Crystal record: HfNb2MoC4 (P2/m)

HfNb2MoC4 was modelled from HfNb2TiC4 (P2/m) by replacing Ti by Mo.

We optimised the atoms and lattice with plane-wave r2SCAN, keeping the symmetry. For comparison we relaxed it with PBEsol and the machine-learned potential PET-OMat-S.

Computing times, on virtual CPUs of a shared AMD EPYC server
Method | k-points | One run
r2SCAN | 7×12×7 | 98 s on 1 CPU
PBEsol | 7×12×7 | 64 s on 1 CPU
r2SCAN+SOC | 7×12×7 | 2.2 min on 2 CPUs
PET-OMat-S | n/a | 1 s on 1 CPU
One run is the wall time to compute the 8-atom cell from scratch, at fixed geometry with those k-points, plus any analysis of its bands, orbitals and charges, which differs between methods.

The formation energy's elemental references include diamond-cubic C. The density of states is a broadened average over interpolated bands, and can be 20% or more from the value at the Fermi level itself.

{"space_group": "P2/m (No. 10)", "abc_angstrom": [5.489, 3.175, 5.49], "angles": [90, 109.45, 90], "sites": [["C", "2m", 0.7461, 0, 0.2504], ["C", "2n", 0.2534, 0.5, 0.2547], ["Mo", "1e", 0.5, 0.5, 0], ["Nb", "1f", 0, 0.5, 0.5], ["Nb", "1g", 0.5, 0, 0.5], ["Hf", "1a", 0, 0, 0]]}

At 0 K, PBEsol finds it unstable, with imaginary vibration at the zone centre (down to 50i cm⁻¹).

Property | r2SCAN | PBEsol | PET-OMat-S
Formation energy (eV/atom) | −0.620 | −0.563 | −0.496
Volume per atom (Å³) | 11.27 | 11.04 | 11.39
Bulk modulus (GPa) | n/a | 311 | 280
Density of states at E_F (states/eV per atom) | 0.33 | 0.34 | n/a
Shear modulus (GPa) | n/a | 212 | 169
Debye temperature from elasticity (K) | n/a | 697 | 627

It has no band gap in r2SCAN, and the states at the Fermi level are mainly Nb d and Mo d.